Relaxed structures: HfNb2Si2C5

In HfNb2Si2C5, every Hf atom was replaced by Ti or Zr. Each began in the structure of HfNb2Si2C5, and the atoms and the lattice relaxed within its symmetry.

HfNb2Si2C5 (R3m), relaxed in r2SCAN-L (VASP):
{"group": "R3m", "cell": {"a": 3.289, "c": 41.79}, "sites": [["C", "3a", 0, 0, 0.1314], ["C", "3a", 0, 0, 0.4069], ["C", "3a", 0, 0, 0.5948], ["C", "3a", 0, 0, 0.869], ["C", "3a", 0, 0, 0.9989], ["Hf", "3a", 0, 0, 0.0522], ["Nb", "3a", 0, 0, 0.1828], ["Nb", "3a", 0, 0, 0.6475], ["Si", "3a", 0, 0, 0.451], ["Si", "3a", 0, 0, 0.9154]]}

HfNb2Si2C5 (R3m), relaxed in r2SCAN+SOC (our DFT code):
{"group": "R3m", "cell": {"a": 3.288, "c": 41.688}, "sites": [["C", "3a", 0, 0, 0.0011], ["C", "3a", 0, 0, 0.1311], ["C", "3a", 0, 0, 0.4051], ["C", "3a", 0, 0, 0.5932], ["C", "3a", 0, 0, 0.8686], ["Hf", "3a", 0, 0, 0.9477], ["Nb", "3a", 0, 0, 0.3524], ["Nb", "3a", 0, 0, 0.8171], ["Si", "3a", 0, 0, 0.0846], ["Si", "3a", 0, 0, 0.549]]}

HfNb2Si2C5 (R3m), relaxed in HSE06 (our DFT code):
{"group": "R3m", "cell": {"a": 3.281, "c": 41.577}, "sites": [["C", "3a", 0, 0, 0.1318], ["C", "3a", 0, 0, 0.4069], ["C", "3a", 0, 0, 0.5947], ["C", "3a", 0, 0, 0.8687], ["C", "3a", 0, 0, 0.9985], ["Hf", "3a", 0, 0, 0.0522], ["Nb", "3a", 0, 0, 0.183], ["Nb", "3a", 0, 0, 0.6474], ["Si", "3a", 0, 0, 0.4512], ["Si", "3a", 0, 0, 0.9155]]}

HfNb2Si2C5 (R3m), relaxed in HISS (our DFT code):
{"group": "R3m", "cell": {"a": 3.273, "c": 41.416}, "sites": [["C", "3a", 0, 0, 0.0014], ["C", "3a", 0, 0, 0.1314], ["C", "3a", 0, 0, 0.4054], ["C", "3a", 0, 0, 0.5931], ["C", "3a", 0, 0, 0.8682], ["Hf", "3a", 0, 0, 0.9476], ["Nb", "3a", 0, 0, 0.3525], ["Nb", "3a", 0, 0, 0.817], ["Si", "3a", 0, 0, 0.0846], ["Si", "3a", 0, 0, 0.5489]]}

TiNb2Si2C5 (R3m), relaxed in PBEsol (our DFT code):
{"group": "R3m", "cell": {"a": 3.229, "c": 40.871}, "sites": [["C", "3a", 0, 0, 0.0021], ["C", "3a", 0, 0, 0.1292], ["C", "3a", 0, 0, 0.4034], ["C", "3a", 0, 0, 0.5962], ["C", "3a", 0, 0, 0.8691], ["Nb", "3a", 0, 0, 0.1819], ["Nb", "3a", 0, 0, 0.6495], ["Si", "3a", 0, 0, 0.4491], ["Si", "3a", 0, 0, 0.9165], ["Ti", "3a", 0, 0, 0.0531]]}

TiNb2Si2C5 (R3m), relaxed in r2SCAN-L (VASP):
{"group": "R3m", "cell": {"a": 3.243, "c": 41.196}, "sites": [["C", "3a", 0, 0, 0.0022], ["C", "3a", 0, 0, 0.1293], ["C", "3a", 0, 0, 0.4037], ["C", "3a", 0, 0, 0.596], ["C", "3a", 0, 0, 0.8693], ["Nb", "3a", 0, 0, 0.1819], ["Nb", "3a", 0, 0, 0.6494], ["Si", "3a", 0, 0, 0.449], ["Si", "3a", 0, 0, 0.9162], ["Ti", "3a", 0, 0, 0.0531]]}

TiNb2Si2C5 (R3m), relaxed in r2SCAN+SOC (our DFT code):
{"group": "R3m", "cell": {"a": 3.245, "c": 41.057}, "sites": [["C", "3a", 0, 0, 0.1309], ["C", "3a", 0, 0, 0.404], ["C", "3a", 0, 0, 0.5964], ["C", "3a", 0, 0, 0.8708], ["C", "3a", 0, 0, 0.9979], ["Nb", "3a", 0, 0, 0.3505], ["Nb", "3a", 0, 0, 0.818], ["Si", "3a", 0, 0, 0.0838], ["Si", "3a", 0, 0, 0.551], ["Ti", "3a", 0, 0, 0.9468]]}

TiNb2Si2C5 (R3m), relaxed in HSE06 (our DFT code):
{"group": "R3m", "cell": {"a": 3.234, "c": 40.912}, "sites": [["C", "3a", 0, 0, 0.0019], ["C", "3a", 0, 0, 0.1295], ["C", "3a", 0, 0, 0.4034], ["C", "3a", 0, 0, 0.5961], ["C", "3a", 0, 0, 0.8689], ["Nb", "3a", 0, 0, 0.1821], ["Nb", "3a", 0, 0, 0.6496], ["Si", "3a", 0, 0, 0.449], ["Si", "3a", 0, 0, 0.9164], ["Ti", "3a", 0, 0, 0.0531]]}

TiNb2Si2C5 (R3m), relaxed in HISS (our DFT code):
{"group": "R3m", "cell": {"a": 3.224, "c": 40.766}, "sites": [["C", "3a", 0, 0, 0.1311], ["C", "3a", 0, 0, 0.404], ["C", "3a", 0, 0, 0.5965], ["C", "3a", 0, 0, 0.8705], ["C", "3a", 0, 0, 0.9981], ["Nb", "3a", 0, 0, 0.3504], ["Nb", "3a", 0, 0, 0.8179], ["Si", "3a", 0, 0, 0.0837], ["Si", "3a", 0, 0, 0.551], ["Ti", "3a", 0, 0, 0.9469]]}

ZrNb2Si2C5 (R3m), relaxed in PBEsol (our DFT code):
{"group": "R3m", "cell": {"a": 3.276, "c": 41.695}, "sites": [["C", "3a", 0, 0, 0.1317], ["C", "3a", 0, 0, 0.4073], ["C", "3a", 0, 0, 0.5948], ["C", "3a", 0, 0, 0.8689], ["C", "3a", 0, 0, 0.998], ["Nb", "3a", 0, 0, 0.183], ["Nb", "3a", 0, 0, 0.647], ["Si", "3a", 0, 0, 0.4518], ["Si", "3a", 0, 0, 0.9155], ["Zr", "3a", 0, 0, 0.0519]]}

ZrNb2Si2C5 (R3m), relaxed in r2SCAN-L (VASP):
{"group": "R3m", "cell": {"a": 3.295, "c": 41.973}, "sites": [["C", "3a", 0, 0, 0.1317], ["C", "3a", 0, 0, 0.4076], ["C", "3a", 0, 0, 0.5946], ["C", "3a", 0, 0, 0.8691], ["C", "3a", 0, 0, 0.9981], ["Nb", "3a", 0, 0, 0.183], ["Nb", "3a", 0, 0, 0.6471], ["Si", "3a", 0, 0, 0.4516], ["Si", "3a", 0, 0, 0.9152], ["Zr", "3a", 0, 0, 0.0522]]}

ZrNb2Si2C5 (R3m), relaxed in r2SCAN+SOC (our DFT code):
{"group": "R3m", "cell": {"a": 3.296, "c": 41.846}, "sites": [["C", "3a", 0, 0, 0.1316], ["C", "3a", 0, 0, 0.4075], ["C", "3a", 0, 0, 0.5946], ["C", "3a", 0, 0, 0.8689], ["C", "3a", 0, 0, 0.9981], ["Nb", "3a", 0, 0, 0.183], ["Nb", "3a", 0, 0, 0.6471], ["Si", "3a", 0, 0, 0.4516], ["Si", "3a", 0, 0, 0.9152], ["Zr", "3a", 0, 0, 0.0524]]}

ZrNb2Si2C5 (R3m), relaxed in HSE06 (our DFT code):
{"group": "R3m", "cell": {"a": 3.286, "c": 41.669}, "sites": [["C", "3a", 0, 0, 0.1319], ["C", "3a", 0, 0, 0.4073], ["C", "3a", 0, 0, 0.5946], ["C", "3a", 0, 0, 0.8687], ["C", "3a", 0, 0, 0.998], ["Nb", "3a", 0, 0, 0.1831], ["Nb", "3a", 0, 0, 0.6471], ["Si", "3a", 0, 0, 0.4516], ["Si", "3a", 0, 0, 0.9153], ["Zr", "3a", 0, 0, 0.0524]]}

ZrNb2Si2C5 (R3m), relaxed in HISS (our DFT code):
{"group": "R3m", "cell": {"a": 3.279, "c": 41.507}, "sites": [["C", "3a", 0, 0, 0.1319], ["C", "3a", 0, 0, 0.4074], ["C", "3a", 0, 0, 0.5945], ["C", "3a", 0, 0, 0.8686], ["C", "3a", 0, 0, 0.998], ["Nb", "3a", 0, 0, 0.1831], ["Nb", "3a", 0, 0, 0.6472], ["Si", "3a", 0, 0, 0.4515], ["Si", "3a", 0, 0, 0.9152], ["Zr", "3a", 0, 0, 0.0526]]}

TiNb2Si2C5 (R3m), held on the lattice of HfNb2Si2C5, relaxed in r2SCAN (our DFT code):
{"group": "R3m", "cell": {"a": 3.289, "c": 41.699}, "sites": [["C", "3a", 0, 0, 0.0018], ["C", "3a", 0, 0, 0.1296], ["C", "3a", 0, 0, 0.4036], ["C", "3a", 0, 0, 0.5961], ["C", "3a", 0, 0, 0.8689], ["Nb", "3a", 0, 0, 0.1821], ["Nb", "3a", 0, 0, 0.6497], ["Si", "3a", 0, 0, 0.4489], ["Si", "3a", 0, 0, 0.9161], ["Ti", "3a", 0, 0, 0.0532]]}

TiNb2Si2C5 (R3m), held on the lattice of HfNb2Si2C5, relaxed in PBEsol (our DFT code):
{"group": "R3m", "cell": {"a": 3.27, "c": 41.563}, "sites": [["C", "3a", 0, 0, 0.0018], ["C", "3a", 0, 0, 0.1296], ["C", "3a", 0, 0, 0.4035], ["C", "3a", 0, 0, 0.5963], ["C", "3a", 0, 0, 0.8689], ["Nb", "3a", 0, 0, 0.182], ["Nb", "3a", 0, 0, 0.6495], ["Si", "3a", 0, 0, 0.449], ["Si", "3a", 0, 0, 0.9164], ["Ti", "3a", 0, 0, 0.053]]}

TiNb2Si2C5 (R3m), held on the lattice of HfNb2Si2C5, relaxed in r2SCAN-L (VASP):
{"group": "R3m", "cell": {"a": 3.289, "c": 41.792}, "sites": [["C", "3a", 0, 0, 0.131], ["C", "3a", 0, 0, 0.4039], ["C", "3a", 0, 0, 0.5963], ["C", "3a", 0, 0, 0.8704], ["C", "3a", 0, 0, 0.9981], ["Nb", "3a", 0, 0, 0.3504], ["Nb", "3a", 0, 0, 0.8179], ["Si", "3a", 0, 0, 0.0839], ["Si", "3a", 0, 0, 0.5511], ["Ti", "3a", 0, 0, 0.947]]}

TiNb2Si2C5 (R3m), held on the lattice of HfNb2Si2C5, relaxed in r2SCAN+SOC (our DFT code):
{"group": "R3m", "cell": {"a": 3.288, "c": 41.688}, "sites": [["C", "3a", 0, 0, 0.0018], ["C", "3a", 0, 0, 0.1296], ["C", "3a", 0, 0, 0.4036], ["C", "3a", 0, 0, 0.5961], ["C", "3a", 0, 0, 0.8689], ["Nb", "3a", 0, 0, 0.1821], ["Nb", "3a", 0, 0, 0.6497], ["Si", "3a", 0, 0, 0.4489], ["Si", "3a", 0, 0, 0.9161], ["Ti", "3a", 0, 0, 0.0532]]}

TiNb2Si2C5 (R3m), held on the lattice of HfNb2Si2C5, relaxed in HSE06 (our DFT code):
{"group": "R3m", "cell": {"a": 3.281, "c": 41.57}, "sites": [["C", "3a", 0, 0, 0.0016], ["C", "3a", 0, 0, 0.1298], ["C", "3a", 0, 0, 0.4035], ["C", "3a", 0, 0, 0.5962], ["C", "3a", 0, 0, 0.8687], ["Nb", "3a", 0, 0, 0.1822], ["Nb", "3a", 0, 0, 0.6497], ["Si", "3a", 0, 0, 0.449], ["Si", "3a", 0, 0, 0.9163], ["Ti", "3a", 0, 0, 0.053]]}

TiNb2Si2C5 (R3m), held on the lattice of HfNb2Si2C5, relaxed in HISS (our DFT code):
{"group": "R3m", "cell": {"a": 3.274, "c": 41.406}, "sites": [["C", "3a", 0, 0, 0.0016], ["C", "3a", 0, 0, 0.1298], ["C", "3a", 0, 0, 0.4035], ["C", "3a", 0, 0, 0.5961], ["C", "3a", 0, 0, 0.8687], ["Nb", "3a", 0, 0, 0.1823], ["Nb", "3a", 0, 0, 0.6498], ["Si", "3a", 0, 0, 0.4489], ["Si", "3a", 0, 0, 0.9162], ["Ti", "3a", 0, 0, 0.0531]]}
